Relaxed structures: SrPt3Al2

In SrPt3Al2, every Al atom was replaced by Ga or In. Each began in the structure of SrPt3Al2, and the atoms and the lattice relaxed within its symmetry.

SrPt3Al2 (P6/mmm), relaxed in LDA (VASP):
{"group": "P6/mmm", "cell": {"a": 5.587, "c": 3.914}, "sites": [["Al", "2c", "1/3", "2/3", 0], ["Pt", "3g", 0, 0.5, 0.5], ["Sr", "1a", 0, 0, 0]]}

SrPt3Al2 (P6/mmm), relaxed in mBEEF (VASP):
{"group": "P6/mmm", "cell": {"a": 5.639, "c": 3.887}, "sites": [["Al", "2c", "1/3", "2/3", 0], ["Pt", "3g", 0, 0.5, 0.5], ["Sr", "1a", 0, 0, 0]]}

SrPt3Al2 (P6/mmm), relaxed in SCAN (VASP):
{"group": "P6/mmm", "cell": {"a": 5.623, "c": 3.86}, "sites": [["Al", "2c", "1/3", "2/3", 0], ["Pt", "3g", 0, 0.5, 0.5], ["Sr", "1a", 0, 0, 0]]}

SrPt3Al2 (P6/mmm), relaxed in HISS (our DFT code):
{"group": "P6/mmm", "cell": {"a": 5.684, "c": 3.872}, "sites": [["Al", "2c", "1/3", "2/3", 0], ["Pt", "3g", 0, 0.5, 0.5], ["Sr", "1a", 0, 0, 0]]}

SrPt3Al2 (P6/mmm), relaxed in rev-vdW-DF2 (CP2K):
{"group": "P6/mmm", "cell": {"a": 5.693, "c": 3.948}, "sites": [["Al", "2c", "1/3", "2/3", 0], ["Pt", "3g", 0, 0.5, 0.5], ["Sr", "1a", 0, 0, 0]]}

SrPt3Ga2 (P6/mmm), relaxed in LDA (VASP):
{"group": "P6/mmm", "cell": {"a": 5.575, "c": 3.943}, "sites": [["Ga", "2c", "1/3", "2/3", 0], ["Pt", "3g", 0, 0.5, 0.5], ["Sr", "1a", 0, 0, 0]]}

SrPt3Ga2 (P6/mmm), relaxed in mBEEF (VASP):
{"group": "P6/mmm", "cell": {"a": 5.623, "c": 3.945}, "sites": [["Ga", "2c", "1/3", "2/3", 0], ["Pt", "3g", 0, 0.5, 0.5], ["Sr", "1a", 0, 0, 0]]}

SrPt3Ga2 (P6/mmm), relaxed in HSE06 (our DFT code):
{"group": "P6/mmm", "cell": {"a": 5.7, "c": 3.926}, "sites": [["Ga", "2c", "1/3", "2/3", 0], ["Pt", "3g", 0, 0.5, 0.5], ["Sr", "1a", 0, 0, 0]]}

SrPt3Ga2 (P6/mmm), relaxed in HISS (our DFT code):
{"group": "P6/mmm", "cell": {"a": 5.685, "c": 3.906}, "sites": [["Ga", "2c", "1/3", "2/3", 0], ["Pt", "3g", 0, 0.5, 0.5], ["Sr", "1a", 0, 0, 0]]}

SrPt3Ga2 (P6/mmm), relaxed in rev-vdW-DF2 (CP2K):
{"group": "P6/mmm", "cell": {"a": 5.68, "c": 4.013}, "sites": [["Ga", "2c", "1/3", "2/3", 0], ["Pt", "3g", 0, 0.5, 0.5], ["Sr", "1a", 0, 0, 0]]}

SrPt3In2 (P6/mmm), unstable to distortion according to a learned potential, relaxed in PBEsol (our DFT code):
{"group": "P6/mmm", "cell": {"a": 5.744, "c": 4.298}, "sites": [["In", "2c", "1/3", "2/3", 0], ["Pt", "3g", 0, 0.5, 0.5], ["Sr", "1a", 0, 0, 0]]}

SrPt3In2 (P6/mmm), unstable to distortion according to a learned potential, relaxed in LDA (VASP):
{"group": "P6/mmm", "cell": {"a": 5.7, "c": 4.273}, "sites": [["In", "2c", "1/3", "2/3", 0], ["Pt", "3g", 0, 0.5, 0.5], ["Sr", "1a", 0, 0, 0]]}

SrPt3In2 (P6/mmm), unstable to distortion according to a learned potential, relaxed in mBEEF (VASP):
{"group": "P6/mmm", "cell": {"a": 5.756, "c": 4.273}, "sites": [["In", "2c", "1/3", "2/3", 0], ["Pt", "3g", 0, 0.5, 0.5], ["Sr", "1a", 0, 0, 0]]}

SrPt3In2 (P6/mmm), unstable to distortion according to a learned potential, relaxed in SCAN (VASP):
{"group": "P6/mmm", "cell": {"a": 5.738, "c": 4.264}, "sites": [["In", "2c", "1/3", "2/3", 0], ["Pt", "3g", 0, 0.5, 0.5], ["Sr", "1a", 0, 0, 0]]}

SrPt3In2 (P6/mmm), unstable to distortion according to a learned potential, relaxed in HSE06 (our DFT code):
{"group": "P6/mmm", "cell": {"a": 5.825, "c": 4.283}, "sites": [["In", "2c", "1/3", "2/3", 0], ["Pt", "3g", 0, 0.5, 0.5], ["Sr", "1a", 0, 0, 0]]}

SrPt3In2 (P6/mmm), unstable to distortion according to a learned potential, relaxed in HISS (our DFT code):
{"group": "P6/mmm", "cell": {"a": 5.817, "c": 4.259}, "sites": [["In", "2c", "1/3", "2/3", 0], ["Pt", "3g", 0, 0.5, 0.5], ["Sr", "1a", 0, 0, 0]]}

SrPt3In2 (P6/mmm), unstable to distortion according to a learned potential, relaxed in rev-vdW-DF2 (CP2K):
{"group": "P6/mmm", "cell": {"a": 5.82, "c": 4.355}, "sites": [["In", "2c", "1/3", "2/3", 0], ["Pt", "3g", 0, 0.5, 0.5], ["Sr", "1a", 0, 0, 0]]}

SrPt3In2 (P6/mmm), held on the lattice of SrPt3Al2, relaxed in r2SCAN (our DFT code):
{"group": "P6/mmm", "cell": {"a": 5.675, "c": 3.921}, "sites": [["In", "2c", "1/3", "2/3", 0], ["Pt", "3g", 0, 0.5, 0.5], ["Sr", "1a", 0, 0, 0]]}

SrPt3In2 (P6/mmm), held on the lattice of SrPt3Al2, relaxed in PBEsol (our DFT code):
{"group": "P6/mmm", "cell": {"a": 5.621, "c": 3.937}, "sites": [["In", "2c", "1/3", "2/3", 0], ["Pt", "3g", 0, 0.5, 0.5], ["Sr", "1a", 0, 0, 0]]}

SrPt3In2 (P6/mmm), held on the lattice of SrPt3Al2, relaxed in LDA (VASP):
{"group": "P6/mmm", "cell": {"a": 5.587, "c": 3.914}, "sites": [["In", "2c", "1/3", "2/3", 0], ["Pt", "3g", 0, 0.5, 0.5], ["Sr", "1a", 0, 0, 0]]}

SrPt3In2 (P6/mmm), held on the lattice of SrPt3Al2, relaxed in mBEEF (VASP):
{"group": "P6/mmm", "cell": {"a": 5.639, "c": 3.887}, "sites": [["In", "2c", "1/3", "2/3", 0], ["Pt", "3g", 0, 0.5, 0.5], ["Sr", "1a", 0, 0, 0]]}

SrPt3In2 (P6/mmm), held on the lattice of SrPt3Al2, relaxed in SCAN (VASP):
{"group": "P6/mmm", "cell": {"a": 5.623, "c": 3.86}, "sites": [["In", "2c", "1/3", "2/3", 0], ["Pt", "3g", 0, 0.5, 0.5], ["Sr", "1a", 0, 0, 0]]}

SrPt3In2 (P6/mmm), held on the lattice of SrPt3Al2, relaxed in HSE06 (our DFT code):
{"group": "P6/mmm", "cell": {"a": 5.697, "c": 3.884}, "sites": [["In", "2c", "1/3", "2/3", 0], ["Pt", "3g", 0, 0.5, 0.5], ["Sr", "1a", 0, 0, 0]]}

SrPt3In2 (P6/mmm), held on the lattice of SrPt3Al2, relaxed in HISS (our DFT code):
{"group": "P6/mmm", "cell": {"a": 5.683, "c": 3.872}, "sites": [["In", "2c", "1/3", "2/3", 0], ["Pt", "3g", 0, 0.5, 0.5], ["Sr", "1a", 0, 0, 0]]}

SrPt3In2 (P6/mmm), held on the lattice of SrPt3Al2, relaxed in rev-vdW-DF2 (CP2K):
{"group": "P6/mmm", "cell": {"a": 5.693, "c": 3.948}, "sites": [["In", "2c", "1/3", "2/3", 0], ["Pt", "3g", 0, 0.5, 0.5], ["Sr", "1a", 0, 0, 0]]}
